Relaxed structures: OsSnO

Biaxial strain was applied to OsSnO in the (001) plane. Positive strain is tensile. Indices refer to the conventional cell of the ordered crystal (Pmn21). The atoms and the rest of the lattice relaxed, so that the only stress is the imposed one.

OsSnO (Pmn21), relaxed in PBEsol (VASP):
{"group": "Pmn2_1", "cell": {"a": 2.893, "b": 5.132, "c": 6.284}, "sites": [["O", "2a", 0, 0.5741, 0.6015], ["Os", "2a", 0, 0.6928, 0.0203], ["Sn", "2a", 0, 0.9095, 0.3783]]}

OsSnO (Pmn21), -1.2% biaxial strain in the (001) plane, relaxed in PBEsol (VASP):
{"group": "Pmn2_1", "cell": {"a": 2.86, "b": 5.075, "c": 6.515}, "sites": [["O", "2a", 0, 0.5797, 0.5939], ["Os", "2a", 0, 0.6949, 0.0301], ["Sn", "2a", 0, 0.9135, 0.376]]}

OsSnO (Pmn21), +1.2% biaxial strain in the (001) plane, relaxed in PBEsol (VASP):
{"group": "Pmn2_1", "cell": {"a": 2.929, "b": 5.199, "c": 6.1}, "sites": [["O", "2a", 0, 0.5694, 0.6066], ["Os", "2a", 0, 0.6905, 0.013], ["Sn", "2a", 0, 0.909, 0.3804]]}

OsSnO (Pmn21), +2.4% biaxial strain in the (001) plane, relaxed in PBEsol (VASP):
{"group": "Pmn2_1", "cell": {"a": 2.964, "b": 5.26, "c": 5.994}, "sites": [["O", "2a", 0, 0.5651, 0.6082], ["Os", "2a", 0, 0.6898, 0.0095], ["Sn", "2a", 0, 0.9099, 0.3824]]}

OsSnO (Pmn21), +2.4% biaxial strain in the (001) plane, other dimensions held, relaxed in PBEsol (VASP):
{"group": "Pmn2_1", "cell": {"a": 2.964, "b": 5.26, "c": 6.255}, "sites": [["O", "2a", 0, 0.5615, 0.5963], ["Os", "2a", 0, 0.6984, 0.0207], ["Sn", "2a", 0, 0.9084, 0.383]]}
